Relaxed structures: Co

Films of Co with (0001) faces were cut to different thicknesses. Each has the bulk's composition, and bare surfaces. The in-plane lattice was held at the bulk's, and all atoms relaxed.

The (0001) surface of Co (P63/mmc), 6.0 Å film, spin-polarized, relaxed in PBE:
3
Lattice="2.4914 0 0 -1.2457 2.1576 0 0 0 17.0313" pbc="T T F"
Co 1.246 0.719 6.533
Co 0 1.438 8.516
Co 1.246 0.719 10.498

The (0001) surface of Co (P63/mmc), 10.1 Å film, spin-polarized, relaxed in PBE:
5
Lattice="2.4914 0 0 -1.2457 2.1576 0 0 0 21.0627" pbc="T T F"
Co 1.246 0.719 6.545
Co 0 1.438 8.501
Co 1.246 0.719 10.531
Co 0 1.438 12.561
Co 1.246 0.719 14.517

The (0001) surface of Co (P63/mmc), 10.1 Å film, spin-polarized, relaxed in r2SCAN:
5
Lattice="2.4725 0 0 -1.2363 2.1413 0 0 0 21.0627" pbc="T T F"
Co 1.236 0.714 6.551
Co 0 1.428 8.494
Co 1.236 0.714 10.531
Co 0 1.428 12.569
Co 1.236 0.714 14.512

The (0001) surface of Co (P63/mmc), 14.1 Å film, spin-polarized, relaxed in PBE:
7
Lattice="2.4914 0 0 -1.2457 2.1576 0 0 0 25.094" pbc="T T F"
Co 1.246 0.719 6.546
Co 0 1.438 8.5
Co 1.246 0.719 10.543
Co 0 1.438 12.547
Co 1.246 0.719 14.551
Co 0 1.438 16.594
Co 1.246 0.719 18.548

The (0001) surface of Co (P63/mmc), 14.1 Å film, spin-polarized, relaxed in r2SCAN:
7
Lattice="2.4725 0 0 -1.2363 2.1413 0 0 0 25.094" pbc="T T F"
Co 1.236 0.714 6.559
Co 0 1.428 8.491
Co 1.236 0.714 10.543
Co 0 1.428 12.547
Co 1.236 0.714 14.551
Co 0 1.428 16.603
Co 1.236 0.714 18.535

The (0001) surface of Co (P63/mmc), 18.1 Å film, spin-polarized, relaxed in PBE:
9
Lattice="2.4914 0 0 -1.2457 2.1576 0 0 0 29.1254" pbc="T T F"
Co 1.246 0.719 6.545
Co 0 1.438 8.498
Co 1.246 0.719 10.547
Co 0 1.438 12.546
Co 1.246 0.719 14.563
Co 0 1.438 16.58
Co 1.246 0.719 18.578
Co 0 1.438 20.627
Co 1.246 0.719 22.58

The (0001) surface of Co (P63/mmc), 18.1 Å film, spin-polarized, relaxed in r2SCAN:
9
Lattice="2.4725 0 0 -1.2363 2.1413 0 0 0 29.1254" pbc="T T F"
Co 1.236 0.714 6.558
Co 0 1.428 8.487
Co 1.236 0.714 10.549
Co 0 1.428 12.536
Co 1.236 0.714 14.563
Co 0 1.428 16.59
Co 1.236 0.714 18.576
Co 0 1.428 20.638
Co 1.236 0.714 22.567
